Relaxed structures: HfZrAuGa3

In HfZrAuGa3, one Ga atom in 12 was replaced by Zn or Sn. All runs used one cell of 24 atoms, in which the atoms and the lattice relaxed.

HfZrAuGa3 (R3m), relaxed in PBE (GPAW):
{"group": "R3m", "cell": {"a": 5.327, "c": 13.017}, "sites": [["Au", "3a", 0, 0, 0.9998], ["Ga", "9b", 0, 0.5, 0.4999], ["Hf", "3a", 0, 0, 0.3772], ["Zr", "3a", 0, 0, 0.6234]]}

Zn substituting for Ga in HfZrAuGa3 (R3m), 1 in 12, relaxed in PBE (GPAW):
24
Lattice="5.3109 3.0663 -4.349 0.0171 -6.1452 -4.337 -5.3134 3.0874 -4.337" pbc="T T T"
Ga 0.059 -1.498 -10.848
Ga -1.268 0.8 -10.848
Hf -2.639 -1.523 -9.255
Hf 2.676 -1.547 -9.244
Hf -0.002 3.091 -9.244
Au 0.008 -3.055 -8.679
Au -5.267 -3.041 -8.676
Au -2.642 1.534 -8.679
Au 2.638 1.523 -8.682
Zr 0.003 0.002 -8.106
Zn -3.971 -2.293 -6.505
Ga -1.363 -2.32 -6.511
Ga 1.341 -2.307 -6.511
Ga -2.69 -0.02 -6.511
Ga 2.66 -0.005 -6.506
Ga -1.327 2.315 -6.511
Ga 1.326 2.306 -6.506
Ga 3.985 2.301 -6.514
Hf 0.006 0.003 -4.905
Zr 0.002 -3.061 -3.783
Zr -2.649 1.532 -3.783
Zr 2.659 1.535 -3.784
Ga 1.334 -0.77 -2.18
Ga 0 1.541 -2.18

Sn substituting for Ga in HfZrAuGa3 (R3m), 1 in 12, relaxed in PBE (GPAW):
24
Lattice="5.3762 3.104 -4.3199 -0.0498 -6.1928 -4.3709 -5.388 3.0533 -4.3709" pbc="T T T"
Hf -2.751 -1.588 -9.326
Hf 2.645 -1.574 -9.268
Hf -0.04 3.078 -9.268
Au -0.093 -3.068 -8.71
Au -2.703 1.453 -8.71
Au 2.687 1.551 -8.621
Zr -0.03 -0.017 -8.127
Sn -4.074 -2.352 -6.565
Ga 3.902 -2.361 -6.574
Ga -0.094 4.56 -6.574
Ga -1.288 -2.294 -6.47
Ga 1.307 -2.326 -6.537
Ga -2.631 0.031 -6.47
Ga 2.669 -0.004 -6.474
Ga -1.361 2.295 -6.537
Ga 1.331 2.313 -6.474
Hf -0.003 -0.002 -4.926
Au 5.322 3.073 -4.38
Zr -0.035 -3.089 -3.804
Zr -2.693 1.514 -3.804
Zr 2.657 1.534 -3.779
Ga -1.355 -0.782 -2.196
Ga 1.333 -0.774 -2.202
Ga -0.004 1.541 -2.202
